Relaxed structures: WMoS4

In WMoS4, every Mo atom was replaced by Nb, Sn, Hf or Re. Each began in the structure of WMoS4, and the atoms and the lattice relaxed within its symmetry.

WNbS4 (P-6m2), relaxed in HSE06+D3(BJ):
{"group": "P-6m2", "cell": {"a": 3.195, "c": 11.817}, "sites": [["Nb", "1a", 0, 0, 0], ["S", "2g", 0, 0, 0.3703], ["S", "2i", "2/3", "1/3", 0.1335], ["W", "1f", "2/3", "1/3", 0.5]]}

WSnS4 (P-6m2), relaxed in HSE06+D3(BJ):
{"group": "P-6m2", "cell": {"a": 3.321, "c": 11.841}, "sites": [["S", "2g", 0, 0, 0.3736], ["S", "2i", "2/3", "1/3", 0.1366], ["Sn", "1a", 0, 0, 0], ["W", "1f", "2/3", "1/3", 0.5]]}

WHfS4 (P-6m2), relaxed in HSE06+D3(BJ):
{"group": "P-6m2", "cell": {"a": 3.298, "c": 11.923}, "sites": [["Hf", "1a", 0, 0, 0], ["S", "2g", 0, 0, 0.374], ["S", "2i", "2/3", "1/3", 0.1346], ["W", "1f", "2/3", "1/3", 0.5]]}

WReS4 (P-6m2), unstable to distortion according to a learned potential, relaxed in HSE06+D3(BJ) (doubtful: the run may have ended in a false, metastable or unconverged electronic or spin state):
{"group": "P-6m2", "cell": {"a": 3.115, "c": 11.82}, "sites": [["Re", "1a", 0, 0, 0], ["S", "2g", 0, 0, 0.3676], ["S", "2i", "2/3", "1/3", 0.1303], ["W", "1f", "2/3", "1/3", 0.5]]}

WHfS4 (P-6m2), held on the lattice of WMoS4, relaxed in r2SCAN+D3(BJ):
{"group": "P-6m2", "cell": {"a": 3.168, "c": 12.378}, "sites": [["Hf", "1a", 0, 0, 0], ["S", "2g", 0, 0, 0.3742], ["S", "2i", "2/3", "1/3", 0.1332], ["W", "1f", "2/3", "1/3", 0.5]]}

WHfS4 (P-6m2), held on the lattice of WMoS4, relaxed in rVV10:
{"group": "P-6m2", "cell": {"a": 3.214, "c": 12.453}, "sites": [["Hf", "1a", 0, 0, 0], ["S", "2g", 0, 0, 0.3731], ["S", "2i", "2/3", "1/3", 0.1343], ["W", "1f", "2/3", "1/3", 0.5]]}

WHfS4 (P-6m2), held on the lattice of WMoS4, relaxed in HSE06+D3(BJ):
{"group": "P-6m2", "cell": {"a": 3.116, "c": 11.913}, "sites": [["Hf", "1a", 0, 0, 0], ["S", "2g", 0, 0, 0.3692], ["S", "2i", "2/3", "1/3", 0.1389], ["W", "1f", "2/3", "1/3", 0.5]]}
